Computed properties of Ti2WAl5 (Pmmm)

This crystal was modelled from Ti2NbAl5 (Pmmm; itself made from Ti3Al5 by substitution) by replacing Nb by W.

Method
Our DFT code relaxed the cell in r2SCAN, with our DFT code's soft PAW datasets, plane waves to 500 eV, Gaussian smearing of 0.1 eV. A copy was also relaxed with the hybrid HSE06 (our DFT code) and PBEsol (our DFT code).

Computing times, on virtual CPUs of a shared AMD EPYC server
Method | k-points | One run
r2SCAN (our DFT code) | 9×9×5 | 37 s on 1 CPU
PBEsol (our DFT code) | 9×9×5 | 34 s on 1 CPU
MS-PBEl (VASP) | 9×9×5 | not given
SCAN (VASP) | 9×9×5 | not given
HSE06 (our DFT code) | 7×7×4 | 57 s on 2 CPUs
HSE12s (our DFT code) | 7×7×4 | 55 s on 2 CPUs
PBEsol+DMFT (w2dynamics) | 10×8×4 | not given
One run is the wall time to compute the 8-atom cell from scratch, at fixed geometry with those k-points, plus any analysis of its bands, orbitals and charges, which differs between methods. DMFT's k-points and times are for primitive cells, which can have fewer atoms, and one run covers its bands and all the iterations of its loop.

HSE06 tends to make a metal's bands too wide and its moments too large, so a GGA is often nearer to measurement. The density of states is a broadened average over interpolated bands, and can be 20% or more from the value at the Fermi level itself.

Properties
Property | Method and value
Formation energy (eV/atom) | r2SCAN gives −0.339, HSE06 gives −0.335, PBEsol gives −0.305
Volume per atom (Å³) | r2SCAN gives 15.50, HSE06 gives 15.48, PBEsol gives 15.35
Bulk modulus (GPa) | HSE06 gives 136, PBEsol gives 133
Density of states at E_F (states/eV per atom) | r2SCAN gives 0.56, HSE06 gives 0.38, PBEsol gives 0.60
Shear modulus (GPa) | PBEsol gives 74
Debye temperature from elasticity (K) | PBEsol gives 485

It has no band gap in r2SCAN, and the states at the Fermi level are mainly Ti d and W d. It has none in HSE06 or HSE12s either. Dynamical mean-field theory (PBEsol+DMFT in w2dynamics; U = 3.7 eV and J = 0.57 eV on Ti d) describes the paramagnet at 600 K. Such results depend on U and J. The paramagnet is a Fermi liquid. It has a mass enhancement of 1.1 and no large unscreened d moment.

Stability
At 0 K, PBEsol finds an imaginary vibration in a supercell of 192 atoms, which may only come from too few k-points, though PBEsol in the program VASP finds no imaginary vibration at the zone centre.

Structure
The crystal is orthorhombic (Pmmm). Its primitive cell in fractional coordinates:
a, b, c = 3.803, 4.058, 8.035 Å; α, β, γ = 90°, 90°, 90°
Al 0 0 0
Al 0 0 0.5
Al 0.5 0.5 0.5
Al 0.5 0 0.2381
Al 0.5 0 0.7619
Ti 0 0.5 0.2587
Ti 0 0.5 0.7413
W 0.5 0.5 0